Magnetic moments of Sr5Fe2BiO10 (I4/mmm)

The starting structure is that of Sr5Ni2BiO10 (I4/mmm), with Ni replaced by Fe.

Method
VASP relaxed the atoms and the lattice in PBE+U, with PBE PAW potentials (O, Fe_pv, Sr_sv, Bi), a 520 eV cutoff, Gaussian smearing of 0.05 eV, U = 5.3 eV on Fe d and 4×4×4 k-points along the computed cell's own vectors. r2SCAN was run once at that geometry, with no U, from the same starting spins. The spins are collinear and spin–orbit coupling is left out, so no moment has an orbital part. An atom's moment is the part within a sphere round it, so the atoms' moments needn't add up to the cell's. In a test, such moments on V to Ni lay typically 0.2 to 0.4 μB from measured ordered moments. In a test, a search of spin orders like the one below ended with antiparallel spins for three in four known antiferromagnets, and with parallel ones for seven in eight ferromagnets.

Computing times, on virtual CPUs of a shared server
Method | k-points | Work | Runs | Total CPU time
PBE+U (VASP) | 4×4×4 | 1 cell of 18 atoms, relaxed | 4 | 63 min
r2SCAN (VASP) | 4×4×4 | 1 cell of 18 atoms, fixed geometry | 1 | 43 min
A total includes any relaxation, mostly from another method's geometry, and further runs for band edges, spin states, other properties or references, whose cells and meshes can differ.

A machine-learned potential finds that the relaxed structure, once disturbed, distorts and gains about 33 meV per atom or more. In a metal, r2SCAN tends to overstate moments. The PBE+U formation energy is against the pure elements, each relaxed by the same method but with no U on Fe. It includes the fitted corrections of Wang et al. (2021) that the Materials Project uses: −0.687 eV for each O and −2.256 eV for each Fe. In a test on known compounds, such values lay typically 0.05 eV per atom from measured enthalpies, and over 0.18 in one case of ten. It doesn't show whether the crystal is stable against other compounds.

Results
Net spin moment of the 18-atom cell: PBE+U gives 9.01 μB, r2SCAN gives 8.94 μB
Formation energy: PBE+U gives −2.493 eV/atom
Volume: PBE+U gives 14.74 Å³ per atom

In PBE+U the state given has parallel spins, and no gap or one of under 0.1 eV. Its spins started with sizes of 5 μB on Fe. The crystal was first relaxed from a start with parallel spins, and one other pattern of signs was then tried at that geometry. The first state is the one given. The other had antiparallel spins that cancel, and lay 124 meV per atom of Fe above it. An order that wasn't tried may lie lower. The relaxation kept the symmetry of the atoms and their starting spins. Any distortions of under 0.02 Å were then averaged out.

Structure
The crystal is tetragonal (I4/mmm). Its 18-atom cell in extended XYZ format, in Å:
18
Lattice="0 -5.3939 0 -5.3939 0 0 2.6969 -2.6969 -9.1174" pbc="T T T"
O 1.348 -4.045 -4.559
O -1.348 -1.348 -4.559
O -1.348 -4.045 -4.559
O 1.348 -1.348 -4.559
O 0 -5.394 -2.429
O -2.697 -2.697 -6.689
O -2.697 -2.697 -2.269
O 0 -5.394 -6.849
O -2.697 0 0
O 0 -2.697 0
Fe -2.697 -2.697 -4.675
Fe 0 -5.394 -4.442
Sr 0 0 0
Sr 0 -2.697 -2.686
Sr -2.697 -5.394 -2.686
Sr -2.697 -5.394 -6.432
Sr 0 -2.697 -6.432
Bi -2.697 -2.697 0

Spin moments in μB, in the same order of atoms:
PBE+U: 0.10 0.10 0.10 0.10 0.13 0.13 0.00 0.00 −0.01 −0.01 4.08 4.08 0.01 0.00 0.00 0.00 0.00 0.01
r2SCAN: 0.17 0.17 0.17 0.17 0.18 0.18 0.04 0.04 0.00 0.00 3.76 3.76 0.01 0.00 0.00 0.00 0.00 0.02